CaLiO2 (P4/mmm)

This crystal was modelled from CaAgO2 (Cmme) by replacing Ag by Li.

Method
We optimised the atoms and lattice with plane-wave PBEsol in VASP, keeping the symmetry. For comparison we relaxed it with the machine-learned potential SevenNet-0.

Computing times, on virtual CPUs of a shared server
Method | k-points | One run
PBEsol (VASP) | 7×7×12 | 3.6 min on 1 CPU
SevenNet-0 | n/a | under 1 s on 1 CPU
One run is the wall time to compute the 8-atom cell from scratch, at fixed geometry with those k-points, plus any analysis of its bands, orbitals and charges, which differs between methods.

An atom moved by 1.1 Å as the cell relaxed, so its bonds may not be those that it was built with. The cell's proportions changed by 33% as it relaxed. The density of states is a broadened average over interpolated bands, and can be 20% or more from the value at the Fermi level itself.

Properties
Formation energy (eV/atom): PBEsol gives −2.027, SevenNet-0 gives −1.953
Volume per atom (Å³): PBEsol gives 11.27, SevenNet-0 gives 11.72
Density of states within 0.4 eV of E_F (states/eV per atom): PBEsol gives 0.64

It has no band gap in PBEsol, and the states at the Fermi level are mainly O p.

Stability
At 0 K, PBEsol finds no imaginary vibration at the zone centre, though SevenNet-0 finds it unstable against strain.

Structure
data_CaLiO2
_symmetry_space_group_name_H-M 'P4/mmm'
_symmetry_Int_Tables_number 123
_cell_length_a 3.765
_cell_length_b 3.765
_cell_length_c 3.18
_cell_angle_alpha 90
_cell_angle_beta 90
_cell_angle_gamma 90
loop_
_atom_site_label
_atom_site_fract_x
_atom_site_fract_y
_atom_site_fract_z
O1 0 0.5 0.5
Ca1 0 0 0
Li1 0.5 0.5 0.5